Relaxed structures: Ga2AlPAs2

One point defect at a time was put into Ga2AlPAs2: Al vacancy; As-on-P antisite. The perfect cell has 30 atoms. Its lattice was held, and the atoms relaxed.

A neutral Al vacancy in Ga2AlPAs2 (I-4m2), 30-atom cell, relaxed in PBEsol (VASP):
{"group": "I-4", "cell": {"a": 8.842, "c": 16.782}, "sites": [["Al", "8g", 0.1155, 0.6955, 0.4987], ["As", "4f", 0, 0.5, 0.585], ["As", "8g", 0.0851, 0.1675, 0.0785], ["As", "8g", 0.0948, 0.2057, 0.4149], ["Ga", "4e", 0, 0, 0.3296], ["Ga", "8g", 0.0929, 0.7041, 0.1693], ["Ga", "8g", 0.0997, 0.7063, 0.831], ["P", "2c", 0, 0.5, 0.25], ["P", "8g", 0.1026, 0.201, 0.7489]]}

A neutral As-on-P antisite in Ga2AlPAs2 (I-4m2), 30-atom cell, relaxed in PBEsol (VASP):
{"group": "I-4", "cell": {"a": 8.842, "c": 16.782}, "sites": [["Al", "2b", 0, 0, 0.5], ["Al", "8g", 0.0987, 0.6994, 0.9997], ["As", "2d", 0, 0.5, 0.75], ["As", "4f", 0, 0.5, 0.0858], ["As", "8g", 0.1011, 0.1986, 0.9149], ["As", "8g", 0.1014, 0.1991, 0.585], ["Ga", "4e", 0, 0, 0.171], ["Ga", "8g", 0.1015, 0.6991, 0.3288], ["Ga", "8g", 0.1026, 0.7061, 0.6688], ["P", "8g", 0.0974, 0.2002, 0.2501]]}
